PbSrHf2O6 (Fm-3m)

This crystal was modelled from BaSrTi2O6 (I-42m; itself made from SrTiO3 by substitution) by replacing Ba by Pb, then replacing Ti by Hf.

The geometry is from LDA (VASP, 520 eV cutoff) under symmetry constraints. Single-point runs followed with the hybrid PBEsol0 (VASP). Values from the machine-learned potential SevenNet-0 and r2SCAN (VASP) follow a separate relaxation.

Computing times, on virtual CPUs of a shared server
Method | k-points | One run
LDA (VASP) | 6×6×6 | 70 s on 1 CPU
r2SCAN (VASP) | 6×6×6 | 2.1 min on 2 CPUs
PBEsol0 (VASP) | 3×3×3 | 6.5 min on 2 CPUs
SevenNet-0 | n/a | under 1 s on 1 CPU
One run is the wall time to compute the 10-atom cell from scratch, at fixed geometry with those k-points, plus any analysis of its bands, orbitals and charges, which differs between methods.

A machine-learned potential finds that this structure, once disturbed, distorts and gains at least 29 meV per atom. The PBEsol0 k-mesh misses a band edge, which was reached by a step of 0.72 eV along the LDA bands. Spin-orbit coupling is left out of the properties listed below, though the crystal holds Pb.

The crystal is cubic, Fm-3m (No. 225), with a = 8.143 Å. Its sites are O 24d (0, 1/4, 1/4); Hf 8c (1/4, 1/4, 1/4); Sr 4a (0, 0, 0); Pb 4b (0, 0, 1/2). Hf has 6 O at 2.04 Å.

Band gap (eV): LDA gives 3.12, PBEsol0 gives 5.22, r2SCAN gives 3.63
Formation energy (eV/atom): LDA gives −3.335, SevenNet-0 gives −2.993, r2SCAN gives −3.284
Volume per atom (Å³): LDA gives 13.50, SevenNet-0 gives 14.28, r2SCAN gives 13.87
Bulk modulus (GPa): LDA gives 191, SevenNet-0 gives 167
Harmonic-mean electron mass (m_e): LDA gives 0.356
Mean electronic permittivity: LDA gives 5.58
Shear modulus (GPa): LDA gives 103, SevenNet-0 gives 89
Debye temperature from elasticity (K): LDA gives 466, SevenNet-0 gives 437

In LDA the gap is indirect; the valence edge is mainly O p; the conduction edge is mainly Pb p.

At 0 K, LDA finds it unstable, with imaginary vibration at the zone centre (down to 182i cm⁻¹).